Relaxed structures: NaBa3N

Films of NaBa3N with (11-20) faces were cut to different thicknesses. Each has the bulk's composition, and bare surfaces. Indices refer to the conventional cell of the ordered crystal (P63/mmc). The in-plane lattice was held at the bulk's, and all atoms relaxed.

NaBa3N (P63/mmc), relaxed in PBEsol (Quantum ESPRESSO):
{"group": "P6_3/mmc", "cell": {"a": 8.348, "c": 6.829}, "sites": [["Ba", "6h", 0.144, 0.288, 0.75], ["N", "2a", 0, 0, 0], ["Na", "2c", "1/3", "2/3", 0.25]]}

The (11-20) surface of NaBa3N (P63/mmc), 8.3 Å film, relaxed in PBEsol (Quantum ESPRESSO):
20
Lattice="6.8292 0 0 0 14.4558 0 0 0 20.7559" pbc="T T F"
Ba 5.122 6.224 6.465
Ba 1.707 8.231 6.465
N 0 7.228 8.211
N 3.415 7.228 8.211
Na 5.122 2.355 8.286
Ba 1.707 5.14 8.31
Ba 5.122 9.316 8.31
Na 1.707 12.101 8.286
Ba 5.122 6.159 10.047
Ba 1.707 8.296 10.047
Ba 1.707 1.068 10.709
Ba 5.122 13.387 10.709
Ba 5.122 2.088 12.446
Ba 1.707 12.368 12.446
N 0 0 12.545
N 3.415 0 12.545
Na 1.707 4.873 12.47
Na 5.122 9.583 12.47
Ba 1.707 1.004 14.29
Ba 5.122 13.452 14.29

The (11-20) surface of NaBa3N (P63/mmc), 12.5 Å film, relaxed in PBEsol (Quantum ESPRESSO):
30
Lattice="6.8292 0 0 0 14.4558 0 0 0 24.9241" pbc="T T F"
Ba 5.122 6.213 6.481
Ba 1.707 8.243 6.481
N 0 7.228 8.226
N 3.415 7.228 8.226
Na 5.122 2.4 8.26
Ba 1.707 5.147 8.277
Ba 5.122 9.309 8.277
Na 1.707 12.056 8.26
Ba 5.122 6.163 10.08
Ba 1.707 8.293 10.08
Ba 1.707 1.036 10.666
Ba 5.122 13.42 10.666
N 0 0 12.462
N 3.415 0 12.462
Ba 5.122 2.089 12.462
Na 1.707 4.85 12.462
Na 5.122 9.606 12.462
Ba 1.707 12.367 12.462
Ba 1.707 1.036 14.258
Ba 5.122 13.42 14.258
Ba 5.122 6.163 14.844
Ba 1.707 8.293 14.844
Ba 1.707 5.147 16.647
Ba 5.122 9.309 16.647
Na 5.122 2.4 16.664
N 0 7.228 16.698
N 3.415 7.228 16.698
Na 1.707 12.056 16.664
Ba 5.122 6.213 18.443
Ba 1.707 8.243 18.443

The (11-20) surface of NaBa3N (P63/mmc), 16.7 Å film, relaxed in PBEsol (Quantum ESPRESSO):
40
Lattice="6.8292 0 0 0 14.4558 0 0 0 29.0923" pbc="T T F"
Ba 5.122 6.211 6.472
Ba 1.707 8.245 6.472
N 0 7.228 8.22
N 3.415 7.228 8.22
Na 5.122 2.379 8.255
Ba 1.707 5.146 8.267
Ba 5.122 9.31 8.267
Na 1.707 12.077 8.255
Ba 5.122 6.153 10.062
Ba 1.707 8.302 10.062
Ba 1.707 1.043 10.667
Ba 5.122 13.413 10.667
Ba 5.122 2.075 12.428
Na 1.707 4.845 12.447
Na 5.122 9.611 12.447
Ba 1.707 12.381 12.428
N 0 0 12.462
N 3.415 0 12.462
Ba 1.707 1.038 14.267
Ba 5.122 13.417 14.267
Ba 5.122 6.189 14.826
Ba 1.707 8.266 14.826
Na 5.122 2.383 16.645
N 0 7.228 16.63
N 3.415 7.228 16.63
Na 1.707 12.073 16.645
Ba 1.707 5.153 16.665
Ba 5.122 9.302 16.665
Ba 5.122 6.185 18.425
Ba 1.707 8.27 18.425
Ba 1.707 1.075 19.03
Ba 5.122 13.381 19.03
Ba 5.122 2.082 20.825
Na 1.707 4.849 20.837
Na 5.122 9.607 20.837
Ba 1.707 12.374 20.825
N 0 0 20.872
N 3.415 0 20.872
Ba 1.707 1.017 22.62
Ba 5.122 13.439 22.62
